Crystal record: Cu2InAlSe4 (Ama2)

Cu2InAlSe4 was built from Cu2InAlSe4 (I-42m) by rearranging the Cu and In atoms into a pattern of space group Ama2.

Method
r2SCAN: meta-GGA DFT (VASP), gave the structure
HSE06: hybrid DFT (VASP), at the r2SCAN geometry
PBEsol: plane-wave DFT (VASP), relaxed for itself

Computing times, on virtual CPUs of a shared AMD EPYC server
Method | k-points | One run
r2SCAN (VASP) | 4×4×3 | 7 min on 8 CPUs
PBEsol (VASP) | 4×4×3 | 4.9 min on 2 CPUs
SCAN (VASP) | 4×4×3 | 13 min on 4 CPUs
r2SCAN0 (VASP) | 2×2×2 | 9.2 min on 6 CPUs
HSE06 (VASP) | 2×2×2 | 7.9 min on 6 CPUs
One run is the wall time to compute the 16-atom cell from scratch, at fixed geometry with those k-points, plus any analysis of its bands, orbitals and charges, which differs between methods.

Optical values are for the mean permittivity over polarisations, from direct transitions, broadened by 0.1 eV or more, and lack excitons, local fields and phonons. They have a k-mesh of their own (6×6×4), which can leave them a few per cent off. In tests on known crystals, the index and extinction at 193 nm were typically 0.1 off, and at times 0.6.

Structure
data_Cu2InAlSe4
_symmetry_space_group_name_H-M 'Ama2'
_symmetry_Int_Tables_number 40
_cell_length_a 8.065
_cell_length_b 8.082
_cell_length_c 11.326
_cell_angle_alpha 90
_cell_angle_beta 90
_cell_angle_gamma 90
loop_
_atom_site_label
_atom_site_fract_x
_atom_site_fract_y
_atom_site_fract_z
Al1 0.25 0.2649 0.252
Cu1 0 0 0.9893
In1 0 0 0.5122
Se1 0.25 0.4962 0.3759
Se2 0.75 0.0026 0.3609
Se3 0.0031 0.2287 0.1316
Cu2 0.25 0.2297 0.7465

Al has 4 Se at 2.34 to 2.49 Å; In has 4 Se at 2.58 to 2.65 Å; Cu has 4 Se at 2.39 to 2.52 Å.

Properties
Property | Method and value
Band gap (eV) | r2SCAN gives 0.00, HSE06 gives 0.34, PBEsol gives 0.00
Formation energy (eV/atom) | r2SCAN gives −0.620, PBEsol gives −0.471
Volume per atom (Å³) | r2SCAN gives 23.07, PBEsol gives 22.67
Reflectance at 589 nm (%) | r2SCAN gives 26.5, PBEsol gives 29.9
Refractive index at 589 nm | r2SCAN gives 3.01, PBEsol gives 3.15
Extinction coefficient at 193 nm | r2SCAN gives 2.00, PBEsol gives 2.16

It has no band gap in r2SCAN.

Stability
At 0 K, the machine-learned potential PET-OMat-S finds no imaginary vibration at the zone centre. In r2SCAN another ordering, of space group C2, lies 37 meV/atom lower.